Relaxed structures: CdCr2S4

In CdCr2S4, the spins of the Cr atoms were started parallel, alternating in sign from one plane of Cr to the next, or absent. The atoms, the lattice and the sizes of the moments relaxed in each state.

CdCr2S4 (Fd-3m), spins ferromagnetic, relaxed in PBEsol (GPAW):
{"group": "Fd-3m", "origin": 2, "cell": {"a": 10.149}, "sites": [["Cd", "8a", 0.125, 0.125, 0.125], ["Cr", "16d", 0, 0, 0.5], ["S", "32e", 0.0158, 0.0158, 0.7342]]}

CdCr2S4 (started in Fd-3m), spins alternating (001) planes, relaxed in PBEsol (GPAW):
{"group": "I4_1/amd", "origin": 2, "cell": {"a": 7.178, "c": 10.096}, "sites": [["Cd", "4b", 0, 0.25, 0.375], ["Cr", "8c", 0, 0, 0], ["S", "16h", 0, 0.0317, 0.7644]]}

CdCr2S4 (Fd-3m), no spin, relaxed in PBEsol (GPAW):
{"group": "Fd-3m", "origin": 2, "cell": {"a": 9.933}, "sites": [["Cd", "8a", 0.125, 0.125, 0.125], ["Cr", "16d", 0, 0, 0.5], ["S", "32e", 0.0162, 0.0162, 0.7338]]}
